Relaxed structures: Rb2WCl6

Hydrostatic pressure was applied to Rb2WCl6. The atoms and the lattice relaxed at each pressure.

Rb2WCl6 (Fm-3m), at 0.5 GPa, relaxed in PBE (VASP):
{"group": "Fm-3m", "cell": {"a": 10.065}, "sites": [["Cl", "24e", 0, 0, 0.2368], ["Rb", "8c", 0.25, 0.25, 0.25], ["W", "4a", 0, 0, 0]]}

Rb2WCl6 (Fm-3m), at 0.5 GPa, relaxed in r2SCAN (VASP):
{"group": "Fm-3m", "cell": {"a": 9.86}, "sites": [["Cl", "24e", 0, 0, 0.2405], ["Rb", "8c", 0.25, 0.25, 0.25], ["W", "4a", 0, 0, 0]]}

Rb2WCl6 (Fm-3m), at 1 GPa, relaxed in PBE (VASP):
{"group": "Fm-3m", "cell": {"a": 9.958}, "sites": [["Cl", "24e", 0, 0, 0.2391], ["Rb", "8c", 0.25, 0.25, 0.25], ["W", "4a", 0, 0, 0]]}

Rb2WCl6 (Fm-3m), at 1 GPa, relaxed in r2SCAN (VASP):
{"group": "Fm-3m", "cell": {"a": 9.783}, "sites": [["Cl", "24e", 0, 0, 0.2421], ["Rb", "8c", 0.25, 0.25, 0.25], ["W", "4a", 0, 0, 0]]}

Rb2WCl6 (Fm-3m), at 1.5 GPa, relaxed in PBE (VASP):
{"group": "Fm-3m", "cell": {"a": 9.87}, "sites": [["Cl", "24e", 0, 0, 0.2409], ["Rb", "8c", 0.25, 0.25, 0.25], ["W", "4a", 0, 0, 0]]}

Rb2WCl6 (Fm-3m), at 1.5 GPa, relaxed in r2SCAN (VASP):
{"group": "Fm-3m", "cell": {"a": 9.717}, "sites": [["Cl", "24e", 0, 0, 0.2434], ["Rb", "8c", 0.25, 0.25, 0.25], ["W", "4a", 0, 0, 0]]}

Rb2WCl6 (Fm-3m), at 2 GPa, relaxed in PBE (VASP):
{"group": "Fm-3m", "cell": {"a": 9.794}, "sites": [["Cl", "24e", 0, 0, 0.2425], ["Rb", "8c", 0.25, 0.25, 0.25], ["W", "4a", 0, 0, 0]]}

Rb2WCl6 (Fm-3m), at 2 GPa, relaxed in r2SCAN (VASP):
{"group": "Fm-3m", "cell": {"a": 9.659}, "sites": [["Cl", "24e", 0, 0, 0.2446], ["Rb", "8c", 0.25, 0.25, 0.25], ["W", "4a", 0, 0, 0]]}
